Computed properties of Ba2Ir3Pt (Cm)

Ba2Ir3Pt was derived from EuPt2 (Fd-3m) by replacing 75% of the Pt by Ir in an ordered pattern, then replacing Eu by Ba, then rearranging the Ir and Pt atoms into a pattern of space group Cm.

How was it computed?
r2SCAN: meta-GGA DFT (VASP), gave the structure
PBEsol: plane-wave DFT (Quantum ESPRESSO), relaxed for itself
PET-OMat-S: machine-learned potential, relaxed for itself

Computing times, on virtual CPUs of a shared Intel Xeon server
Method | k-points | One run
r2SCAN (VASP) | 6×6×6 | not given
r2SCAN (GPAW) | 6×6×6 | 7.3 min on 8 CPUs
PBEsol (Quantum ESPRESSO) | 6×6×6 | not given
PET-OMat-S | n/a | under 1 s on 1 CPU
One run is the wall time to compute the 12-atom cell from scratch, at fixed geometry with those k-points, plus any analysis of its bands, orbitals and charges, which differs between methods.

The density of states is a broadened average over interpolated bands, and can be 20% or more from the value at the Fermi level itself.

Where are the atoms?
Monoclinic, Cm (No. 8), with a = 9.753 Å, b = 5.482 Å, c = 9.787 Å, β = 109.3°
Ba 2a (0.123, 0, 0.377), 2a (0.627, 0, 0.879), 2a (0.748, 0, 0.252), 2a (0.254, 0, 0.751)
Ir 4b (0.440, 0.255, 0.068), 4b (0.437, 0.249, 0.560), 2a (0.190, 0, 0.069), 2a (0.430, 0, 0.308)
Pt 2a (0.688, 0, 0.561), 2a (0.943, 0, 0.814)

What is known of its stability?
At 0 K, PET-OMat-S finds no imaginary vibration in a supercell of 48 atoms.

What does the calculation predict?
Method | Formation energy (eV/atom) | Volume per atom (Å³) | Bulk modulus (GPa) | Density of states within 0.4 eV of E_F (states/eV per atom)
r2SCAN | −0.334 | 20.58 | n/a | 0.81
PBEsol | −0.204 | 19.98 | n/a | 0.91
PET-OMat-S | −0.188 | 21.25 | 107 | n/a

It has no band gap in r2SCAN, and the states at the Fermi level are mainly Ir d. In GPAW, r2SCAN gives a formation energy of −0.266 eV/atom.